Relaxed structures: Sb2Se3

In Sb2Se3, one Se atom in 21 (6-fold site) was replaced by As or I. All runs used one cell of 35 atoms, in which the atoms and the lattice relaxed.

As substituting for Se (6-fold site) in Sb2Se3 (R-3m), 1 in 21, relaxed in PBE+D3(BJ) (VASP):
{"group": "R-3", "cell": {"a": 10.608, "c": 28.041}, "sites": [["As", "3a", 0, 0, 0], ["Sb", "6c", 0, 0, 0.4022], ["Sb", "18f", 0.0466, 0.8128, 0.0637], ["Sb", "18f", 0.0482, 0.8085, 0.2661], ["Se", "6c", 0, 0, 0.2104], ["Se", "18f", 0.0472, 0.809, 0.6666], ["Se", "18f", 0.0477, 0.8112, 0.8785], ["Se", "18f", 0.0506, 0.8124, 0.4563]]}

I substituting for Se (6-fold site) in Sb2Se3 (R-3m), 1 in 21, relaxed in PBE+D3(BJ) (VASP):
{"group": "R-3", "cell": {"a": 10.752, "c": 28.127}, "sites": [["I", "3a", 0, 0, 0], ["Sb", "6c", 0, 0, 0.3961], ["Sb", "18f", 0.0447, 0.2357, 0.2685], ["Sb", "18f", 0.0505, 0.2504, 0.0723], ["Se", "6c", 0, 0, 0.2134], ["Se", "18f", 0.0482, 0.241, 0.8773], ["Se", "18f", 0.0486, 0.2396, 0.6668], ["Se", "18f", 0.0548, 0.2366, 0.4554]]}
